Computed properties of Al4Ni3Ag (R-3m)

Al4Ni3Ag was modelled from AlCu (R-3m; itself made from Cu by substitution) by replacing Cu by Ag, then replacing 75% of the Ag by Ni in an ordered pattern.

The geometry is from PBE (420 eV cutoff) under symmetry constraints. Values from the machine-learned potential SevenNet-0 follow a separate relaxation.

Computing times, on virtual CPUs of a shared Intel Xeon (Granite Rapids) server
Method | k-points | One run
PBE | 7×7×7 | 34 s on 1 CPU
r2SCAN | 7×7×7 | 2.4 min on 1 CPU
SevenNet-0 | n/a | under 1 s on 1 CPU
One run is the wall time to compute the 8-atom cell from scratch, at fixed geometry with those k-points, plus any analysis of its bands, orbitals and charges, which differs between methods.

The density of states is a broadened average over interpolated bands, and can be 20% or more from the value at the Fermi level itself. The properties listed below are for a state with no moment on Ni.

Formation energy (eV/atom): PBE gives −0.266, SevenNet-0 gives −0.292
Volume per atom (Å³): PBE gives 13.61, SevenNet-0 gives 13.88
Bulk modulus (GPa): PBE gives 130, SevenNet-0 gives 133
Density of states within 0.4 eV of E_F (states/eV per atom): PBE gives 0.44
Shear modulus (GPa): PBE gives 61, SevenNet-0 gives 37
Debye temperature from elasticity (K): PBE gives 443, SevenNet-0 gives 353

It has no band gap in PBE.

At 0 K, PBE finds no imaginary vibration at the zone centre. Its PBE energy of mixing from AlAg and AlNi in the R-3m structure is +59 meV/atom.

The crystal is trigonal, R-3m (No. 166, hexagonal axes), with a = 5.568 Å, c = 12.163 Å. Its sites are Al 9d (0, 1/2, 1/2), 3b (0, 0, 1/2); Ni 9e (0, 1/2, 0); Ag 3a (0, 0, 0).